Crystal record: W2Ru6Si3Ge (I4mm)

W2Ru6Si3Ge was built from WRu3Si2 (P4/mmm) by replacing 25% of the Si by Ge in an ordered pattern.

Method
We optimised the atoms and lattice with plane-wave r2SCAN in VASP, keeping the symmetry. For comparison we relaxed it with PBEsol (Quantum ESPRESSO) and the machine-learned potential PET-OMat-S.

Computing times, on virtual CPUs of a shared Intel Xeon server
Method | k-points | One run
r2SCAN (VASP) | 8×8×8 | not given
PBEsol (Quantum ESPRESSO) | 8×8×8 | 2.9 min on 16 CPUs
PET-OMat-S | n/a | under 1 s on 1 CPU
One run is the wall time to compute the 12-atom cell from scratch, at fixed geometry with those k-points, plus any analysis of its bands, orbitals and charges, which differs between methods.

The density of states is a broadened average over interpolated bands, and can be 20% or more from the value at the Fermi level itself.

Structure
The crystal is tetragonal (I4mm). Its primitive cell in extended XYZ format, in Å:
12
Lattice="-2.8846 2.8846 0 -2.8846 -2.8846 0 2.8846 0 9.6161" pbc="T T T"
Ge 0 0 3.3
Si -2.885 0 3.28
Si 0 0 6.339
Si -2.885 0 6.333
Ru -1.442 -1.442 4.843
Ru -1.442 1.442 4.843
Ru -1.442 -1.442 1.854
Ru -1.442 1.442 1.854
Ru -1.442 -1.442 7.731
Ru -1.442 1.442 7.731
W -2.885 0 9.597
W 0 0 9.606

Stability
At 0 K, PET-OMat-S finds no imaginary vibration in a supercell of 48 atoms. Its r2SCAN energy of mixing from WRu3Si2 and WRu3Ge2 in the P4/mmm structure is +10 meV/atom.

Properties
Property | Method and value
Formation energy (eV/atom) | r2SCAN gives −0.369, PBEsol gives −0.417, PET-OMat-S gives −0.353
Volume per atom (Å³) | r2SCAN gives 13.34, PBEsol gives 13.17, PET-OMat-S gives 13.59
Bulk modulus (GPa) | PET-OMat-S gives 258
Density of states within 0.4 eV of E_F (states/eV per atom) | r2SCAN gives 0.40, PBEsol gives 0.44

It has no band gap in r2SCAN, and the states at the Fermi level are mainly Ru d and W d.